Relaxed structures: CrFe3Sb4

Films of CrFe3Sb4 with (10-10) faces were cut to different thicknesses. Each has the bulk's composition, and bare surfaces. The in-plane lattice was held at the bulk's, and all atoms relaxed.

CrFe3Sb4 (P-3m1), spin-polarized, relaxed in PBEsol:
{"group": "P-3m1", "cell": {"a": 3.939, "c": 10.254}, "sites": [["Cr", "1a", 0, 0, 0], ["Fe", "1b", 0, 0, 0.5], ["Fe", "2c", 0, 0, 0.2598], ["Sb", "2d", "1/3", "2/3", 0.3775], ["Sb", "2d", "1/3", "2/3", 0.8602]]}

The (10-10) surface of CrFe3Sb4 (P-3m1), 3.4 Å film, spin-polarized, relaxed in PBEsol:
8
Lattice="3.9397 0 0 0 10.2536 0 0 0 15.2737" pbc="T T F"
Sb 0 4.216 6.291
Sb 0 8.539 6.853
Fe 1.97 2.792 7.213
Cr 1.97 0 7.637
Fe 1.97 5.127 7.637
Fe 1.97 7.461 8.061
Sb 0 1.714 8.421
Sb 0 6.037 8.982

The (10-10) surface of CrFe3Sb4 (P-3m1), 6.8 Å film, spin-polarized, relaxed in PBEsol:
16
Lattice="3.9397 0 0 0 10.2536 0 0 0 18.6843" pbc="T T F"
Sb 0 3.796 6.537
Sb 0 8.679 6.543
Fe 1.97 5.077 7.608
Cr 1.97 10.194 7.582
Fe 1.97 7.632 7.747
Fe 1.97 2.713 7.763
Sb 0 1.341 8.696
Sb 0 6.298 8.686
Sb 1.97 3.955 9.998
Sb 1.97 8.912 9.989
Fe 0 2.622 10.937
Fe 0 7.541 10.922
Cr 0 0.059 11.102
Fe 0 5.176 11.077
Sb 1.97 1.574 12.142
Sb 1.97 6.458 12.147

The (10-10) surface of CrFe3Sb4 (P-3m1), 10.2 Å film, spin-polarized, relaxed in PBEsol:
24
Lattice="3.9397 0 0 0 10.2536 0 0 0 22.0948" pbc="T T F"
Sb 0 3.973 6.543
Sb 0 8.746 6.521
Fe 1.97 2.724 7.612
Fe 1.97 7.609 7.649
Cr 1.97 10.213 7.633
Fe 1.97 5.124 7.694
Sb 0 1.439 8.734
Sb 0 6.376 8.766
Sb 1.97 3.87 9.935
Sb 1.97 8.822 9.93
Cr 0 0 11.047
Fe 0 2.654 11.042
Fe 0 5.127 11.047
Fe 0 7.599 11.053
Sb 1.97 1.432 12.165
Sb 1.97 6.383 12.16
Sb 0 3.878 13.329
Sb 0 8.815 13.36
Fe 1.97 2.644 14.445
Fe 1.97 5.13 14.401
Cr 1.97 0.04 14.462
Fe 1.97 7.529 14.483
Sb 0 1.508 15.574
Sb 0 6.281 15.552
